Relaxed structures: LaInAl

In LaInAl, one In atom in 9 was replaced by Ge, Ag or Sn. All runs used one cell of 27 atoms, in which the atoms and the lattice relaxed.

LaInAl (P31m), relaxed in HSE06:
{"group": "P31m", "cell": {"a": 7.737, "c": 4.55}, "sites": [["Al", "1a", 0, 0, 0.0015], ["Al", "2b", "1/3", "2/3", 0.4994], ["In", "3c", 0, 0.7457, 0.5004], ["La", "3c", 0, 0.3999, 0.9994]]}

LaInAl (P31m), relaxed in HISS:
{"group": "P31m", "cell": {"a": 7.725, "c": 4.55}, "sites": [["Al", "1a", 0, 0, 0.0016], ["Al", "2b", "1/3", "2/3", 0.4995], ["In", "3c", 0, 0.7459, 0.5004], ["La", "3c", 0, 0.4004, 0.9994]]}

Ge substituting for In in LaInAl (P31m), 1 in 9, relaxed in r2SCAN:
27
Lattice="-3.9066 6.6144 4.5643 -3.9066 -6.6144 4.5643 7.7872 0 4.5421" pbc="T T T"
Al 0.067 0 0.063
In 0.987 -1.687 2.323
In -1.946 0 2.273
In 0.987 1.687 2.323
La -1.563 -2.683 4.571
Al -0.021 0 4.601
La 3.082 0 4.594
La -1.563 2.683 4.571
Al 3.902 -2.253 6.809
Al -3.916 -2.219 6.832
In 1.003 -1.748 6.819
In -1.988 0 6.848
In 1.003 1.748 6.819
Al -3.916 2.219 6.832
Al 3.902 2.253 6.809
Al -0.037 -4.483 6.872
Al -0.037 4.483 6.872
Al 0.099 0 8.943
La 2.32 -4.048 9.071
La -4.697 0 9.122
La 3.176 0 9.07
La 2.32 4.048 9.071
La -1.6 -2.537 9.162
La -1.6 2.537 9.162
In 1.009 -1.649 11.345
In 1.009 1.649 11.345
Ge -2.33 0 11.429

Ge substituting for In in LaInAl (P31m), 1 in 9, relaxed in PBEsol:
27
Lattice="-3.8256 6.5891 4.4713 -3.8256 -6.5891 4.4713 7.6485 0 4.4689" pbc="T T T"
La -1.52 -2.66 4.484
Al 0.004 0 4.499
La 3.072 0 4.491
La -1.52 2.66 4.484
In -2.854 -4.93 6.711
Al 0.006 -4.461 6.715
Al -3.822 -2.212 6.692
Al 3.837 -2.202 6.705
In 0.972 -1.683 6.726
In -1.931 0 6.722
In 5.734 0 6.7
In 0.972 1.683 6.726
Al -3.822 2.212 6.692
Al 3.837 2.202 6.705
Al 0.006 4.461 6.715
In -2.854 4.93 6.711
La 2.289 -4.003 8.9
La -4.593 0 8.928
La 3.066 0 8.934
La 2.289 4.003 8.9
La -1.541 -2.609 8.966
Al -0.018 0 8.997
La -1.541 2.609 8.966
In 0.997 -1.694 11.153
Ge -2.097 0 11.168
In 0.997 1.694 11.153
Al -0.006 0 13.336

Ge substituting for In in LaInAl (P31m), 1 in 9, relaxed in HSE06:
27
Lattice="-3.8889 6.6385 4.536 -3.8889 -6.6385 4.536 7.7589 0 4.5199" pbc="T T T"
La -1.549 -2.678 4.548
La -1.549 2.678 4.548
Al -0.012 0 4.578
La 3.082 0 4.557
In -2.904 -4.95 6.83
Al -0.016 -4.502 6.82
Al -3.9 -2.227 6.794
Al 3.892 -2.239 6.774
In 0.999 -1.734 6.799
In -1.979 0 6.819
In 5.815 0 6.776
In 0.999 1.734 6.799
Al -3.9 2.227 6.794
Al 3.892 2.239 6.774
Al -0.016 4.502 6.82
In -2.904 4.95 6.83
La 2.322 -4.054 9.016
Al 0.048 0 8.987
La 3.135 0 9.033
La 2.322 4.054 9.016
La -1.579 -2.574 9.098
Al -7.745 0 9.067
La -4.685 0 9.066
La -1.579 2.574 9.098
In 1.001 -1.686 11.288
Ge -2.244 0 11.339
In 1.001 1.686 11.288

Ge substituting for In in LaInAl (P31m), 1 in 9, relaxed in HISS:
27
Lattice="-3.8996 6.6142 4.5427 -3.8996 -6.6142 4.5427 7.7691 0 4.5169" pbc="T T T"
Al 0.055 0 0.053
In 0.984 -1.691 2.313
In 0.984 1.691 2.313
La -1.56 -2.677 4.552
Al -0.025 0 4.593
La 3.068 0 4.566
La -1.56 2.677 4.552
Al -0.035 -4.485 6.839
Al -3.915 -2.215 6.806
Al 3.896 -2.249 6.768
In 1.008 -1.76 6.785
In -1.998 0 6.823
In 5.825 0 6.774
In 1.008 1.76 6.785
Al -3.915 2.215 6.806
Al 3.896 2.249 6.768
Al -0.035 4.485 6.839
Al 0.097 0 8.88
La 2.321 -4.043 9.026
La 3.163 0 9.023
La 2.321 4.043 9.026
La -1.594 -2.533 9.114
La -4.704 0 9.085
La -1.594 2.533 9.114
In 1 -1.655 11.288
In 1 1.655 11.288
Ge -2.325 0 11.373

Ag substituting for In in LaInAl (P31m), 1 in 9, relaxed in r2SCAN:
27
Lattice="-3.8056 6.7098 4.592 -3.8056 -6.7098 4.592 7.6126 0 4.5931" pbc="T T T"
In -1.891 0 2.311
La -1.526 -2.703 4.6
Al 0.035 0 4.591
La 3.156 0 4.564
Al 7.546 0 4.554
La -1.526 2.703 4.6
In -2.83 -5.033 6.859
Al 0.084 -4.521 6.874
Al -3.83 -2.222 6.894
Al 3.802 -2.218 6.896
In 0.945 -1.685 6.905
In -1.916 0 6.885
In 0.945 1.685 6.905
Al -3.83 2.222 6.894
Al 3.802 2.218 6.896
Al 0.084 4.521 6.874
In -2.83 5.033 6.859
La 2.269 -3.966 9.207
La -1.53 -2.767 9.152
La -4.482 0 9.204
Al -0.098 0 9.229
La 3.05 0 9.192
La -1.53 2.767 9.152
La 2.269 3.966 9.207
In 0.891 -1.691 11.496
Ag -1.93 0 11.471
In 0.891 1.691 11.496

Ag substituting for In in LaInAl (P31m), 1 in 9, relaxed in PBEsol:
27
Lattice="-3.7524 6.6347 4.5317 -3.7524 -6.6347 4.5317 7.5038 0 4.5309" pbc="T T T"
In -1.87 0 2.291
La -1.501 -2.679 4.542
Al 0.036 0 4.53
La 3.118 0 4.507
Al 7.408 0 4.48
La -1.501 2.679 4.542
In -2.788 -4.982 6.76
Al 0.105 -4.49 6.773
Al -3.772 -2.199 6.803
Al 3.748 -2.188 6.812
In 0.928 -1.664 6.818
In -1.894 0 6.79
In 0.928 1.664 6.818
Al -3.772 2.199 6.803
Al 3.748 2.188 6.812
Al 0.105 4.49 6.773
In -2.788 4.982 6.76
La -1.502 -2.758 9.022
La -1.502 2.758 9.022
La 2.234 -3.911 9.09
La -4.428 0 9.071
Al -0.129 0 9.124
La 2.99 0 9.076
La 2.234 3.911 9.09
In 0.868 -1.68 11.344
Ag -1.885 0 11.319
In 0.868 1.68 11.344

Ag substituting for In in LaInAl (P31m), 1 in 9, relaxed in HSE06:
27
Lattice="-3.8066 6.7168 4.5776 -3.8066 -6.7168 4.5776 7.6154 0 4.5795" pbc="T T T"
In -1.9 0 2.303
La 3.146 0 4.548
La -1.523 -2.695 4.586
Al 0.034 0 4.577
Al 7.553 0 4.551
La -1.523 2.695 4.586
In -2.828 -5.03 6.836
In -2.828 5.03 6.836
Al 0.08 -4.519 6.854
Al -3.833 -2.223 6.874
Al 3.804 -2.222 6.874
In 0.949 -1.694 6.884
In -1.927 0 6.862
In 0.949 1.694 6.884
Al -3.833 2.223 6.874
Al 3.804 2.222 6.874
Al 0.08 4.519 6.854
La -1.53 -2.762 9.123
La -1.53 2.762 9.123
La 2.274 -3.977 9.18
La -4.49 0 9.18
Al -0.09 0 9.187
La 3.046 0 9.162
La 2.274 3.977 9.18
Ag -1.916 0 11.437
In 0.895 -1.705 11.462
In 0.895 1.705 11.462

Ag substituting for In in LaInAl (P31m), 1 in 9, relaxed in HISS:
27
Lattice="-3.8011 6.707 4.5791 -3.8011 -6.707 4.5791 7.605 0 4.5814" pbc="T T T"
In -1.897 0 2.301
La 3.144 0 4.549
La -1.525 -2.694 4.588
Al 0.03 0 4.579
Al 7.552 0 4.567
La -1.525 2.694 4.588
In -2.827 -5.022 6.841
In -2.827 5.022 6.841
Al 0.074 -4.506 6.858
Al -3.831 -2.218 6.877
Al 3.798 -2.221 6.875
In 0.949 -1.691 6.883
In -1.924 0 6.866
In 0.949 1.691 6.883
Al -3.831 2.218 6.877
Al 3.798 2.221 6.875
Al 0.074 4.506 6.858
La -1.532 -2.758 9.126
La -1.532 2.758 9.126
La 2.269 -3.968 9.184
La -4.476 0 9.187
Al -0.08 0 9.172
La 3.052 0 9.163
La 2.269 3.968 9.184
Ag -1.897 0 11.443
In 0.893 -1.699 11.466
In 0.893 1.699 11.466

Sn substituting for In in LaInAl (P31m), 1 in 9, relaxed in r2SCAN:
27
Lattice="-3.8872 6.671 4.5626 -3.8872 -6.671 4.5626 7.7716 0 4.5602" pbc="T T T"
Al 0.026 0 0.046
La -1.557 -2.68 4.56
Al -0.012 0 4.579
La 3.085 0 4.579
La -1.557 2.68 4.56
Al -3.882 -2.23 6.838
Al 3.892 -2.238 6.834
In 0.998 -1.712 6.837
In 5.801 0 6.833
In 0.998 1.712 6.837
Al -3.882 2.23 6.838
Al 3.892 2.238 6.834
In -2.903 -4.972 6.866
Al -0.03 -4.451 6.853
In -1.971 0 6.853
Al -0.03 4.451 6.853
In -2.903 4.972 6.866
La 2.331 -4.033 9.104
La -1.562 -2.628 9.14
La -4.689 0 9.114
Al 0.042 0 9.072
La 3.128 0 9.114
La -1.562 2.628 9.14
La 2.331 4.033 9.104
In 1.011 -1.689 11.391
Sn -2.045 0 11.404
In 1.011 1.689 11.391

Sn substituting for In in LaInAl (P31m), 1 in 9, relaxed in PBEsol:
27
Lattice="-3.8477 6.6064 4.4818 -3.8477 -6.6064 4.4818 7.6938 0 4.4804" pbc="T T T"
Al 0.027 0 0.028
La -1.543 -2.656 4.48
Al -0.011 0 4.495
La 3.057 0 4.497
La -1.543 2.656 4.48
In -2.872 -4.923 6.743
Al -0.029 -4.405 6.734
Al -3.842 -2.209 6.717
Al 3.851 -2.214 6.714
In 0.987 -1.694 6.717
In -1.954 0 6.73
In 5.741 0 6.713
In 0.987 1.694 6.717
Al -3.842 2.209 6.717
Al 3.851 2.214 6.714
Al -0.029 4.405 6.734
In -2.872 4.923 6.743
La 2.307 -3.992 8.945
Al 0.037 0 8.926
La 2.307 3.992 8.945
La -1.547 -2.606 8.98
La -4.633 0 8.954
La 3.095 0 8.954
La -1.547 2.606 8.98
In 1.002 -1.675 11.189
Sn -2.01 0 11.203
In 1.002 1.675 11.189

Sn substituting for In in LaInAl (P31m), 1 in 9, relaxed in HSE06:
27
Lattice="-3.8892 6.6746 4.5423 -3.8892 -6.6746 4.5423 7.7743 0 4.5388" pbc="T T T"
Al 0.025 0 0.046
La -1.555 -2.674 4.541
La -1.555 2.674 4.541
Al -0.013 0 4.565
La 3.077 0 4.557
In -2.901 -4.967 6.838
Al -0.03 -4.455 6.823
Al -3.888 -2.231 6.81
Al 3.894 -2.239 6.798
In 1.005 -1.724 6.805
In -1.982 0 6.827
In 5.796 0 6.798
In 1.005 1.724 6.805
Al -3.888 2.231 6.81
Al 3.894 2.239 6.798
Al -0.03 4.455 6.823
In -2.901 4.967 6.838
Al 0.044 0 9.026
La 2.337 -4.044 9.061
La -1.559 -2.617 9.099
La -4.701 0 9.077
La 3.125 0 9.07
La -1.559 2.617 9.099
La 2.337 4.044 9.061
In 1.013 -1.696 11.338
In 1.013 1.696 11.338
Sn -2.063 0 11.351

Sn substituting for In in LaInAl (P31m), 1 in 9, relaxed in HISS:
27
Lattice="-3.8839 6.6648 4.5428 -3.8839 -6.6648 4.5428 7.7628 0 4.5386" pbc="T T T"
Al 0.024 0 0.05
La -1.554 -2.672 4.541
La -1.554 2.672 4.541
Al -0.013 0 4.567
La 3.075 0 4.557
In -2.898 -4.96 6.839
Al -0.03 -4.45 6.824
Al -3.883 -2.227 6.811
Al 3.889 -2.237 6.798
In 1.004 -1.722 6.805
In -1.978 0 6.828
In 5.789 0 6.797
In 1.004 1.722 6.805
Al -3.883 2.227 6.811
Al 3.889 2.237 6.798
Al -0.03 4.45 6.824
In -2.898 4.96 6.839
Al 0.045 0 9.021
La 2.333 -4.035 9.061
La -1.559 -2.616 9.099
La -4.695 0 9.077
La 3.123 0 9.07
La -1.559 2.616 9.099
La 2.333 4.035 9.061
In 1.01 -1.692 11.338
In 1.01 1.692 11.338
Sn -2.065 0 11.352
